Relaxed structures: MoPt3Si5

In MoPt3Si5, every Pt atom was replaced by Co, Pd or Ir. Each began in the structure of MoPt3Si5, and the atoms and the lattice relaxed within its symmetry.

MoPt3Si5 (P3m1), relaxed in mBEEF (VASP):
{"group": "P3m1", "cell": {"a": 3.942, "c": 10.624}, "sites": [["Mo", "1a", 0, 0, 0.9018], ["Pt", "1a", 0, 0, 0.6477], ["Pt", "1b", "1/3", "2/3", 0.0258], ["Pt", "1c", "2/3", "1/3", 0.3302], ["Si", "1a", 0, 0, 0.418], ["Si", "1b", "1/3", "2/3", 0.2484], ["Si", "1b", "1/3", "2/3", 0.7737], ["Si", "1c", "2/3", "1/3", 0.0882], ["Si", "1c", "2/3", "1/3", 0.5661]]}

MoPt3Si5 (P3m1), relaxed in HSE06 (our DFT code):
{"group": "P3m1", "cell": {"a": 3.935, "c": 10.789}, "sites": [["Mo", "1a", 0, 0, 0.9008], ["Pt", "1a", 0, 0, 0.6456], ["Pt", "1b", "1/3", "2/3", 0.0278], ["Pt", "1c", "2/3", "1/3", 0.3296], ["Si", "1a", 0, 0, 0.4189], ["Si", "1b", "1/3", "2/3", 0.247], ["Si", "1b", "1/3", "2/3", 0.7776], ["Si", "1c", "2/3", "1/3", 0.0899], ["Si", "1c", "2/3", "1/3", 0.5629]]}

MoCo3Si5 (P3m1), relaxed in mBEEF (VASP):
{"group": "P3m1", "cell": {"a": 3.743, "c": 9.538}, "sites": [["Co", "1a", 0, 0, 0.6669], ["Co", "1b", "1/3", "2/3", 0.0001], ["Co", "1c", "2/3", "1/3", 0.331], ["Mo", "1a", 0, 0, 0.9174], ["Si", "1a", 0, 0, 0.4242], ["Si", "1b", "1/3", "2/3", 0.251], ["Si", "1b", "1/3", "2/3", 0.7449], ["Si", "1c", "2/3", "1/3", 0.0934], ["Si", "1c", "2/3", "1/3", 0.571]]}

MoCo3Si5 (P3m1), relaxed in HSE06 (our DFT code):
{"group": "P3m1", "cell": {"a": 3.752, "c": 9.518}, "sites": [["Co", "1a", 0, 0, 0.6673], ["Co", "1b", "1/3", "2/3", 0.9994], ["Co", "1c", "2/3", "1/3", 0.3316], ["Mo", "1a", 0, 0, 0.9175], ["Si", "1a", 0, 0, 0.4236], ["Si", "1b", "1/3", "2/3", 0.2516], ["Si", "1b", "1/3", "2/3", 0.7435], ["Si", "1c", "2/3", "1/3", 0.0929], ["Si", "1c", "2/3", "1/3", 0.5727]]}

MoPd3Si5 (P3m1), relaxed in mBEEF (VASP):
{"group": "P3m1", "cell": {"a": 3.896, "c": 10.827}, "sites": [["Mo", "1a", 0, 0, 0.902], ["Pd", "1a", 0, 0, 0.649], ["Pd", "1b", "1/3", "2/3", 0.0264], ["Pd", "1c", "2/3", "1/3", 0.3271], ["Si", "1a", 0, 0, 0.4248], ["Si", "1b", "1/3", "2/3", 0.2436], ["Si", "1b", "1/3", "2/3", 0.7808], ["Si", "1c", "2/3", "1/3", 0.089], ["Si", "1c", "2/3", "1/3", 0.5573]]}

MoPd3Si5 (P3m1), relaxed in HSE06 (our DFT code):
{"group": "P3m1", "cell": {"a": 3.895, "c": 10.95}, "sites": [["Mo", "1a", 0, 0, 0.9024], ["Pd", "1a", 0, 0, 0.6484], ["Pd", "1b", "1/3", "2/3", 0.0266], ["Pd", "1c", "2/3", "1/3", 0.3262], ["Si", "1a", 0, 0, 0.4255], ["Si", "1b", "1/3", "2/3", 0.2416], ["Si", "1b", "1/3", "2/3", 0.784], ["Si", "1c", "2/3", "1/3", 0.0905], ["Si", "1c", "2/3", "1/3", 0.5549]]}

MoIr3Si5 (P3m1), relaxed in PBEsol (our DFT code):
{"group": "P3m1", "cell": {"a": 4.012, "c": 10.087}, "sites": [["Ir", "1a", 0, 0, 0.6678], ["Ir", "1b", "1/3", "2/3", 0.0002], ["Ir", "1c", "2/3", "1/3", 0.3291], ["Mo", "1a", 0, 0, 0.9191], ["Si", "1a", 0, 0, 0.4232], ["Si", "1b", "1/3", "2/3", 0.2501], ["Si", "1b", "1/3", "2/3", 0.7483], ["Si", "1c", "2/3", "1/3", 0.0883], ["Si", "1c", "2/3", "1/3", 0.5739]]}

MoIr3Si5 (P3m1), relaxed in mBEEF (VASP):
{"group": "P3m1", "cell": {"a": 3.995, "c": 10.04}, "sites": [["Ir", "1a", 0, 0, 0.6676], ["Ir", "1b", "1/3", "2/3", 0.0004], ["Ir", "1c", "2/3", "1/3", 0.3295], ["Mo", "1a", 0, 0, 0.9189], ["Si", "1a", 0, 0, 0.4231], ["Si", "1b", "1/3", "2/3", 0.2502], ["Si", "1b", "1/3", "2/3", 0.7474], ["Si", "1c", "2/3", "1/3", 0.0889], ["Si", "1c", "2/3", "1/3", 0.574]]}

MoIr3Si5 (P3m1), relaxed in r2SCAN+rVV10 (our DFT code):
{"group": "P3m1", "cell": {"a": 4.01, "c": 10.104}, "sites": [["Ir", "1a", 0, 0, 0.6678], ["Ir", "1b", "1/3", "2/3", 0.0002], ["Ir", "1c", "2/3", "1/3", 0.3295], ["Mo", "1a", 0, 0, 0.9188], ["Si", "1a", 0, 0, 0.4239], ["Si", "1b", "1/3", "2/3", 0.2498], ["Si", "1b", "1/3", "2/3", 0.7473], ["Si", "1c", "2/3", "1/3", 0.0898], ["Si", "1c", "2/3", "1/3", 0.573]]}

MoIr3Si5 (P3m1), relaxed in HSE06 (our DFT code):
{"group": "P3m1", "cell": {"a": 4.001, "c": 10.095}, "sites": [["Ir", "1a", 0, 0, 0.6687], ["Ir", "1b", "1/3", "2/3", 0.9991], ["Ir", "1c", "2/3", "1/3", 0.3294], ["Mo", "1a", 0, 0, 0.9184], ["Si", "1a", 0, 0, 0.4246], ["Si", "1b", "1/3", "2/3", 0.2497], ["Si", "1b", "1/3", "2/3", 0.7473], ["Si", "1c", "2/3", "1/3", 0.0897], ["Si", "1c", "2/3", "1/3", 0.5731]]}

MoCo3Si5 (P3m1), held on the lattice of MoPt3Si5, relaxed in r2SCAN (our DFT code) (doubtful: a control may not isolate what it is meant to, or may not be quite as described):
{"group": "P3m1", "cell": {"a": 3.952, "c": 10.815}, "sites": [["Co", "1a", 0, 0, 0.6662], ["Co", "1b", "1/3", "2/3", 0.9517], ["Co", "1c", "2/3", "1/3", 0.3745], ["Mo", "1a", 0, 0, 0.8901], ["Si", "1a", 0, 0, 0.4514], ["Si", "1b", "1/3", "2/3", 0.3231], ["Si", "1b", "1/3", "2/3", 0.7341], ["Si", "1c", "2/3", "1/3", 0.0202], ["Si", "1c", "2/3", "1/3", 0.5886]]}

MoCo3Si5 (P3m1), held on the lattice of MoPt3Si5, relaxed in PBEsol (our DFT code) (doubtful: a control may not isolate what it is meant to, or may not be quite as described):
{"group": "P3m1", "cell": {"a": 3.962, "c": 10.682}, "sites": [["Co", "1a", 0, 0, 0.6663], ["Co", "1b", "1/3", "2/3", 0.9564], ["Co", "1c", "2/3", "1/3", 0.368], ["Mo", "1a", 0, 0, 0.8939], ["Si", "1a", 0, 0, 0.4479], ["Si", "1b", "1/3", "2/3", 0.316], ["Si", "1b", "1/3", "2/3", 0.737], ["Si", "1c", "2/3", "1/3", 0.0272], ["Si", "1c", "2/3", "1/3", 0.5873]]}

MoCo3Si5 (P3m1), held on the lattice of MoPt3Si5, relaxed in mBEEF (VASP) (doubtful: a control may not isolate what it is meant to, or may not be quite as described):
{"group": "P3m1", "cell": {"a": 3.941, "c": 10.626}, "sites": [["Co", "1a", 0, 0, 0.6657], ["Co", "1b", "1/3", "2/3", 0.9573], ["Co", "1c", "2/3", "1/3", 0.3658], ["Mo", "1a", 0, 0, 0.8947], ["Si", "1a", 0, 0, 0.4473], ["Si", "1b", "1/3", "2/3", 0.3145], ["Si", "1b", "1/3", "2/3", 0.7379], ["Si", "1c", "2/3", "1/3", 0.0313], ["Si", "1c", "2/3", "1/3", 0.5855]]}

MoCo3Si5 (P3m1), held on the lattice of MoPt3Si5, relaxed in r2SCAN+rVV10 (our DFT code) (doubtful: a control may not isolate what it is meant to, or may not be quite as described):
{"group": "P3m1", "cell": {"a": 3.943, "c": 10.791}, "sites": [["Co", "1a", 0, 0, 0.666], ["Co", "1b", "1/3", "2/3", 0.9533], ["Co", "1c", "2/3", "1/3", 0.372], ["Mo", "1a", 0, 0, 0.8913], ["Si", "1a", 0, 0, 0.4503], ["Si", "1b", "1/3", "2/3", 0.3206], ["Si", "1b", "1/3", "2/3", 0.7349], ["Si", "1c", "2/3", "1/3", 0.0238], ["Si", "1c", "2/3", "1/3", 0.5878]]}

MoCo3Si5 (P3m1), held on the lattice of MoPt3Si5, relaxed in HSE06 (our DFT code) (doubtful: a control may not isolate what it is meant to, or may not be quite as described):
{"group": "P3m1", "cell": {"a": 3.936, "c": 10.789}, "sites": [["Co", "1a", 0, 0, 0.6669], ["Co", "1b", "1/3", "2/3", 0.9518], ["Co", "1c", "2/3", "1/3", 0.3739], ["Mo", "1a", 0, 0, 0.8904], ["Si", "1a", 0, 0, 0.4523], ["Si", "1b", "1/3", "2/3", 0.3213], ["Si", "1b", "1/3", "2/3", 0.7357], ["Si", "1c", "2/3", "1/3", 0.0201], ["Si", "1c", "2/3", "1/3", 0.5876]]}
